Relaxed structures: Cu2SnTe3

Biaxial strain was applied to Cu2SnTe3 in the (001) plane. Positive strain is tensile. Indices refer to the conventional cell of the ordered crystal (Cmc21). The atoms and the rest of the lattice relaxed, so that the only stress is the imposed one.

Cu2SnTe3 (Cmc21), -2% biaxial strain in the (001) plane, relaxed in r2SCAN (VASP):
{"group": "Cmc2_1", "cell": {"a": 12.686, "b": 7.307, "c": 7.233}, "sites": [["Cu", "8b", 0.1702, 0.164, 0.9974], ["Sn", "4a", 0, 0.3208, 0.5151], ["Te", "4a", 0, 0.3053, 0.1173], ["Te", "8b", 0.1802, 0.1534, 0.6442]]}

Cu2SnTe3 (Cmc21), -2% biaxial strain in the (001) plane, relaxed in PBEsol (VASP):
{"group": "Cmc2_1", "cell": {"a": 12.589, "b": 7.243, "c": 7.199}, "sites": [["Cu", "8b", 0.1708, 0.1634, 0.9969], ["Sn", "4a", 0, 0.3201, 0.5144], ["Te", "4a", 0, 0.3016, 0.1146], ["Te", "8b", 0.1823, 0.1515, 0.6466]]}

Cu2SnTe3 (Cmc21), -1% biaxial strain in the (001) plane, relaxed in r2SCAN (VASP):
{"group": "Cmc2_1", "cell": {"a": 12.815, "b": 7.381, "c": 7.186}, "sites": [["Cu", "8b", 0.1703, 0.1631, 0], ["Sn", "4a", 0, 0.3217, 0.5154], ["Te", "4a", 0, 0.3054, 0.1153], ["Te", "8b", 0.1796, 0.1548, 0.6426]]}

Cu2SnTe3 (Cmc21), -1% biaxial strain in the (001) plane, relaxed in PBEsol (VASP):
{"group": "Cmc2_1", "cell": {"a": 12.718, "b": 7.317, "c": 7.141}, "sites": [["Cu", "8b", 0.1706, 0.1628, 0.9991], ["Sn", "4a", 0, 0.3213, 0.5156], ["Te", "4a", 0, 0.3015, 0.1131], ["Te", "8b", 0.1817, 0.1528, 0.6444]]}

Cu2SnTe3 (Cmc21), +1% biaxial strain in the (001) plane, relaxed in r2SCAN (VASP):
{"group": "Cmc2_1", "cell": {"a": 13.074, "b": 7.53, "c": 7.107}, "sites": [["Cu", "8b", 0.1702, 0.1628, 0.0032], ["Sn", "4a", 0, 0.3222, 0.5176], ["Te", "4a", 0, 0.3063, 0.1129], ["Te", "8b", 0.1788, 0.156, 0.6395]]}

Cu2SnTe3 (Cmc21), +1% biaxial strain in the (001) plane, relaxed in PBEsol (VASP):
{"group": "Cmc2_1", "cell": {"a": 12.975, "b": 7.464, "c": 7.03}, "sites": [["Cu", "8b", 0.1705, 0.1623, 0.0035], ["Sn", "4a", 0, 0.3229, 0.5182], ["Te", "4a", 0, 0.3013, 0.1095], ["Te", "8b", 0.1809, 0.1543, 0.6406]]}

Cu2SnTe3 (Cmc21), +2% biaxial strain in the (001) plane, relaxed in r2SCAN (VASP):
{"group": "Cmc2_1", "cell": {"a": 13.204, "b": 7.605, "c": 7.067}, "sites": [["Cu", "8b", 0.1701, 0.1625, 0.0047], ["Sn", "4a", 0, 0.3223, 0.5186], ["Te", "4a", 0, 0.3066, 0.1115], ["Te", "8b", 0.1786, 0.1565, 0.6381]]}

Cu2SnTe3 (Cmc21), +2% biaxial strain in the (001) plane, relaxed in PBEsol (VASP):
{"group": "Cmc2_1", "cell": {"a": 13.103, "b": 7.538, "c": 6.981}, "sites": [["Cu", "8b", 0.1704, 0.1622, 0.0053], ["Sn", "4a", 0, 0.3231, 0.5196], ["Te", "4a", 0, 0.3014, 0.1077], ["Te", "8b", 0.1807, 0.1546, 0.639]]}

Cu2SnTe3 (Cmc21), +2% biaxial strain in the (001) plane, other dimensions held, relaxed in r2SCAN (VASP):
{"group": "Cmc2_1", "cell": {"a": 13.204, "b": 7.605, "c": 7.144}, "sites": [["Cu", "8b", 0.1702, 0.1627, 0.0037], ["Sn", "4a", 0, 0.3222, 0.5179], ["Te", "4a", 0, 0.3068, 0.1129], ["Te", "8b", 0.1784, 0.1565, 0.6389]]}

Cu2SnTe3 (Cmc21), +2% biaxial strain in the (001) plane, other dimensions held, relaxed in PBEsol (VASP):
{"group": "Cmc2_1", "cell": {"a": 13.103, "b": 7.538, "c": 7.084}, "sites": [["Cu", "8b", 0.1706, 0.1623, 0.004], ["Sn", "4a", 0, 0.3227, 0.5179], ["Te", "4a", 0, 0.3017, 0.1092], ["Te", "8b", 0.1805, 0.1545, 0.6403]]}
